Trigonal Ta3Ti3C4Si2 from first principles

Ta3Ti3C4Si2 was built from W3Ti3C4Si2 (P-3m1; itself made from Ti3C2Si by substitution) by replacing W by Ta.

Method
Our DFT code relaxed the cell in r2SCAN, with our DFT code's soft PAW datasets, plane waves to 500 eV, Gaussian smearing of 0.1 eV. A copy was also relaxed with PBEsol (our DFT code).

Computing times, on virtual CPUs of a shared AMD EPYC server
Method | k-points | One run
r2SCAN (our DFT code) | 12×12×2 | 43 s on 1 CPU
PBEsol (our DFT code) | 12×12×2 | 23 s on 1 CPU
OFR2 (VASP) | 12×12×2 | not given
r2SCAN+rVV10 (VASP) | 12×12×2 | not given
HSE06 (our DFT code) | 11×11×2 | 58 s on 6 CPUs
One run is the wall time to compute the 12-atom cell from scratch, at fixed geometry with those k-points, plus any analysis of its bands, orbitals and charges, which differs between methods.

The formation energy's elemental references include diamond-cubic C. The resistivity is only the part that phonons cause in a perfect, ordered crystal, by the Boltzmann equation with harmonic phonons and no thermal expansion. In tests, half of 74 compounds measured 1.1 to 2 times r2SCAN's value, or 1.2 to 2.1 times PBEsol's, in part from their defects. A quarter measured more, carbides often several times as much, and a few about a third less than was computed. Spin-orbit coupling is left out, and can matter with Ta: in tests with Ta, W, Re, Ir and Pt, leaving it out put the resistivity 4 to 36% low. The mean over directions is the inverse of the mean conductivity, and is near a polycrystal's value.

Structure
The crystal is trigonal (P-3m1). Its primitive cell in fractional coordinates:
a, b, c = 3.111, 3.111, 17.712 Å; α, β, γ = 90°, 90°, 120°
C 0.3333 0.6667 0.426
C 0.6667 0.3333 0.9287
C 0.3333 0.6667 0.0713
C 0.6667 0.3333 0.574
Si 0 0 0.748
Si 0 0 0.252
Ti 0.6667 0.3333 0.3621
Ti 0.3333 0.6667 0.6379
Ti 0 0 0
Ta 0.3333 0.6667 0.8607
Ta 0.6667 0.3333 0.1393
Ta 0 0 0.5

Stability
At 0 K, r2SCAN finds no imaginary vibration in a supercell of 600 atoms, though the machine-learned potential SevenNet-0 finds it unstable, with imaginary vibration in a supercell of 48 atoms (down to 142i cm⁻¹).

Properties
Property | r2SCAN | PBEsol
Formation energy (eV/atom) | −0.843 | −0.823
Volume per atom (Å³) | 12.37 | 12.16
Resistivity from phonons at 300 K (mean over directions), in μΩ cm | 22.7 | 19.6
Bulk modulus (GPa) | n/a | 229

It has no band gap in r2SCAN, and the states at the Fermi level are mainly Ti d and Ta d. It has none in HSE06 either.